Computed properties of Cu2MgSnS3Se (Cc)

This crystal was modelled from Cu2CdSnS3Se (Cm) by rearranging the Cu and Sn atoms into a pattern of space group Cc, then replacing Cd by Mg.

We optimised the atoms and lattice with plane-wave r2SCAN in VASP, keeping the symmetry. For comparison we relaxed it with PBEsol (VASP).

Computing times, on virtual CPUs of a shared AMD EPYC server
Method | k-points | One run
r2SCAN (VASP) | 5×5×4 | 4.3 min on 16 CPUs
PBEsol (VASP) | 5×5×4 | 4.1 min on 4 CPUs
HSE06 (VASP) | 6×6×4 | 72 min on 16 CPUs
One run is the wall time to compute the 16-atom cell from scratch, at fixed geometry with those k-points, plus any analysis of its bands, orbitals and charges, which differs between methods. HSE06 (VASP) takes its exact exchange from every second k-point along each axis.

The formation energy's elemental references include the S8 molecule. The density of states is a broadened average over interpolated bands, and can be 20% or more from the value at the Fermi level itself. A review of the runs doubts the density of states, as the average over energy may be far from the value at the Fermi level itself, and can even change the other way.

Monoclinic, Cc (No. 9), with a = 9.801 Å, b = 8.425 Å, c = 7.873 Å, β = 92.7°
S 4a (0.128, 0.294, 0.496), 4a (0.338, 0.014, 0.738), 4a (0.430, 0.508, 0.279)
Cu 4a (0.299, 0.525, 0.015), 4a (0.485, 0.216, 0.752)
Sn 4a (0.168, 0.002, 0.469)
Se 4a (0.133, 0.303, 0.015)
Mg 4a (0.481, 0.225, 0.239)

Property | Method and value
Formation energy (eV/atom) | r2SCAN gives −0.628, PBEsol gives −0.533
Volume per atom (Å³) | r2SCAN gives 20.29, PBEsol gives 19.86
Density of states within 0.4 eV of E_F (states/eV per atom) | r2SCAN gives 0.25, PBEsol gives 0.28

It has no band gap in r2SCAN, and the states at the Fermi level are mainly Cu d and S p. The machine-learned potential MACE-MPA-0 has no result, as it relaxes the crystal to another structure.